ZnFeCo4S8 (F-43m)

This crystal was derived from CuCo2S4 (Fd-3m) by replacing 50% of the Cu by Zn in an ordered pattern, then replacing Cu by Fe.

Method
The geometry is from PBE (VASP, 500 eV cutoff) under symmetry constraints. Values from the machine-learned potential PET-OMat-S follow a separate relaxation.

Computing times, on virtual CPUs of a shared server
Method | k-points | One run
PBE (VASP) | 6×6×6 | 3.2 min on 6 CPUs
PET-OMat-S | n/a | under 1 s on 1 CPU
One run is the wall time to compute the 14-atom cell from scratch, at fixed geometry with those k-points, plus any analysis of its bands, orbitals and charges, which differs between methods.

The density of states is a broadened average over interpolated bands, and can be 20% or more from the value at the Fermi level itself. The formation energy's elemental references include the S8 molecule. The spins were started parallel, and another order may lie lower.

Properties
Property | Method and value
Formation energy (eV/atom) | PBE gives −0.450, PET-OMat-S gives −0.452
Spin moment per atom (μB) | PBE gives 0.28
Volume per atom (Å³) | PBE gives 15.60, PET-OMat-S gives 15.62
Bulk modulus (GPa) | PET-OMat-S gives 97
Density of states within 0.4 eV of E_F (states/eV per atom) | PBE gives 0.47

It has no band gap in PBE, and the states at the Fermi level are mainly Fe d and Co d.

Stability
At 0 K, PET-OMat-S finds no imaginary vibration at the zone centre.

Structure
The crystal is cubic (F-43m). Its primitive cell in POSCAR format:
ZnFeCo4S8
1.0
0 4.7796 4.7796
4.7796 0 4.7796
4.7796 4.7796 0
S Co Zn Fe
8 4 1 1
Direct
0.8907 0.3278 0.8907
0.363 0.363 0.911
0.363 0.363 0.363
0.911 0.363 0.363
0.8907 0.8907 0.8907
0.3278 0.8907 0.8907
0.363 0.911 0.363
0.8907 0.8907 0.3278
0.1253 0.624 0.1253
0.1253 0.1253 0.624
0.1253 0.1253 0.1253
0.624 0.1253 0.1253
0.75 0.75 0.75
0.5 0.5 0.5